Li2YBiTe4 (P2/m)

The starting structure is a calculated one from the Alexandria database (agm004816795).

Method
We optimised the atoms and lattice with plane-wave HSE06 in our DFT code, keeping the symmetry. We then ran SCAN (VASP) on the result. For comparison we relaxed it with r2SCAN (our DFT code) and the machine-learned potential PET-MAD-S 1.6.

Computing times, on virtual CPUs of a shared AMD EPYC server
Method | k-points | One run
HSE06 (our DFT code) | 2×4×2 | 67 s on 1 CPU
r2SCAN (our DFT code) | 4×6×4 | 53 s on 1 CPU
SCAN (VASP) | 4×6×4 | not given
rMS-RPBEl (VASP) | 4×6×4 | not given
PET-MAD-S 1.6 | n/a | under 1 s on 1 CPU
One run is the wall time to compute the 8-atom cell from scratch, at fixed geometry with those k-points, plus any analysis of its bands, orbitals and charges, which differs between methods. Semilocal runs correct the energies, forces and stresses of HSE06 (our DFT code) for a coarse k-mesh, and a single run's time leaves them out.

Spin-orbit coupling is left out of the properties listed below, though the crystal holds Bi and Te. The HSE06 k-mesh is coarse, which can put its gap about 0.05 eV off.

Structure
The crystal is monoclinic (P2/m). Its primitive cell in extended XYZ format, in Å:
8
Lattice="7.4864 0 0.0083 0 4.3521 0 -2.5579 0 7.1244" pbc="T T T"
Li 0 0 0
Li -1.279 2.176 3.562
Y 3.743 2.176 0.004
Te -0.086 0 5.35
Te 5.014 0 1.783
Te 1.181 2.176 1.739
Te 3.747 2.176 5.394
Bi 2.464 0 3.566

Li has 6 Te at 3.03 to 3.06 Å; Y has 6 Te at 3.08 to 3.09 Å; Bi has 6 Te at 3.11 to 3.12 Å.

Properties
Property | Method and value
Band gap (eV) | HSE06 gives 1.78, r2SCAN gives 1.62, SCAN gives 1.39
Formation energy (eV/atom) | HSE06 gives −1.053, r2SCAN gives −1.068, PET-MAD-S 1.6 gives −1.070
Volume per atom (Å³) | HSE06 gives 29.03, r2SCAN gives 29.54, PET-MAD-S 1.6 gives 29.32
Bulk modulus (GPa) | PET-MAD-S 1.6 gives 31
Harmonic-mean hole mass (m_e) | r2SCAN gives 0.29, SCAN gives 0.27
Shear modulus (GPa) | PET-MAD-S 1.6 gives 18
Debye temperature from elasticity (K) | PET-MAD-S 1.6 gives 191

In HSE06 the gap is indirect. The hybrid TPSSh in the program VASP has no result, as it failed a test of convergence.

Stability
At 0 K, HSE06 finds no imaginary vibration at the zone centre.